Relaxed structures: FeN

In FeN, one Fe atom in 16 was replaced by Cr or Co. All runs used one cell of 32 atoms, in which the atoms and the lattice relaxed.

Co substituting for Fe in FeN (F-43m), 1 in 16, relaxed in PBEsol (doubtful):
{"group": "I-43m", "cell": {"a": 8.353}, "sites": [["Co", "2a", 0, 0, 0], ["Fe", "6b", 0, 0, 0.5], ["Fe", "24g", 0.0019, 0.251, 0.749], ["N", "8c", 0.1273, 0.1273, 0.8727], ["N", "24g", 0.124, 0.124, 0.3732]]}
